Relaxed structures: GdScO3

Biaxial strain was applied to GdScO3 in the (001) plane. Positive strain is tensile. The atoms and the rest of the lattice relaxed, so that the only stress is the imposed one.

GdScO3 (Pnma), -0.5% biaxial strain in the (001) plane, spin-polarized, relaxed in PBE (VASP):
{"group": "Pnma", "cell": {"a": 5.755, "b": 7.985, "c": 5.538}, "sites": [["Gd", "4c", 0.0586, 0.75, 0.9824], ["O", "4c", 0.0519, 0.25, 0.6241], ["O", "8d", 0.1956, 0.0648, 0.194], ["Sc", "4b", 0, 0, 0.5]]}

GdScO3 (Pnma), -1% biaxial strain in the (001) plane, spin-polarized, relaxed in PBE (VASP):
{"group": "Pnma", "cell": {"a": 5.726, "b": 7.945, "c": 5.561}, "sites": [["Gd", "4c", 0.0576, 0.75, 0.9835], ["O", "4c", 0.0516, 0.25, 0.624], ["O", "8d", 0.1954, 0.0644, 0.1943], ["Sc", "4b", 0, 0, 0.5]]}

GdScO3 (Pnma), -1.5% biaxial strain in the (001) plane, spin-polarized, relaxed in PBE (VASP):
{"group": "Pnma", "cell": {"a": 5.697, "b": 7.904, "c": 5.584}, "sites": [["Gd", "4c", 0.0567, 0.75, 0.9845], ["O", "4c", 0.0511, 0.25, 0.624], ["O", "8d", 0.1952, 0.064, 0.1948], ["Sc", "4b", 0, 0, 0.5]]}

GdScO3 (Pnma), -1.5% biaxial strain in the (001) plane, other dimensions held, spin-polarized, relaxed in PBE (VASP):
{"group": "Pnma", "cell": {"a": 5.697, "b": 7.904, "c": 5.517}, "sites": [["Gd", "4c", 0.0587, 0.75, 0.9832], ["O", "4c", 0.0504, 0.25, 0.6236], ["O", "8d", 0.1952, 0.0641, 0.1935], ["Sc", "4b", 0, 0, 0.5]]}
